Relaxed structures: YGaAlN3

Shear strain was applied to YGaAlN3 between [001] and [100]. The strain is the decrease of the right angle between them, in hundredths of a radian. Indices refer to the conventional cell of the ordered crystal (Cm). Only the atoms relaxed in the strained cells.

YGaAlN3 (Cm), relaxed in PBEsol (VASP):
{"group": "Cm", "cell": {"a": 5.81, "b": 10.175, "c": 5.166, "beta": 90.09}, "sites": [["Al", "4b", 0.1673, 0.1737, 0.5116], ["Ga", "4b", 0.3353, 0.3252, 0.0095], ["N", "2a", 0.1946, 0.5, 0.0742], ["N", "2a", 0.2921, 0, 0.5735], ["N", "4b", 0.1429, 0.189, 0.1491], ["N", "4b", 0.3631, 0.3076, 0.6352], ["Y", "2a", 0.1886, 0.5, 0.534], ["Y", "2a", 0.3075, 0, 0.0316]]}

YGaAlN3 (Cm), +1.5% shear strain between [001] and [100], relaxed in PBEsol (VASP):
{"group": "Cm", "cell": {"a": 5.81, "b": 10.175, "c": 5.166, "beta": 90.77}, "sites": [["Al", "4b", 0.1675, 0.1737, 0.4882], ["Ga", "4b", 0.3358, 0.3252, 0.9907], ["N", "2a", 0.1949, 0.5, 0.9254], ["N", "2a", 0.2923, 0, 0.4267], ["N", "4b", 0.1421, 0.1888, 0.8507], ["N", "4b", 0.3621, 0.3075, 0.3648], ["Y", "2a", 0.1893, 0.5, 0.4676], ["Y", "2a", 0.3085, 0, 0.9675]]}

YGaAlN3 (Cm), +3% shear strain between [001] and [100], relaxed in PBEsol (VASP):
{"group": "Cm", "cell": {"a": 5.811, "b": 10.175, "c": 5.166, "beta": 91.63}, "sites": [["Al", "4b", 0.1676, 0.1737, 0.488], ["Ga", "4b", 0.3364, 0.3252, 0.9908], ["N", "2a", 0.1952, 0.5, 0.9251], ["N", "2a", 0.2924, 0, 0.4268], ["N", "4b", 0.1414, 0.1886, 0.8504], ["N", "4b", 0.3611, 0.3074, 0.3648], ["Y", "2a", 0.19, 0.5, 0.4693], ["Y", "2a", 0.3094, 0, 0.9668]]}

YGaAlN3 (Cm), +4.5% shear strain between [001] and [100], relaxed in PBEsol (VASP):
{"group": "Cm", "cell": {"a": 5.811, "b": 10.175, "c": 5.167, "beta": 92.49}, "sites": [["Al", "4b", 0.1677, 0.1737, 0.4877], ["Ga", "4b", 0.3369, 0.3252, 0.9909], ["N", "2a", 0.1956, 0.5, 0.9248], ["N", "2a", 0.2925, 0, 0.4271], ["N", "4b", 0.1407, 0.1884, 0.8502], ["N", "4b", 0.36, 0.3073, 0.3647], ["Y", "2a", 0.1908, 0.5, 0.471], ["Y", "2a", 0.3103, 0, 0.966]]}
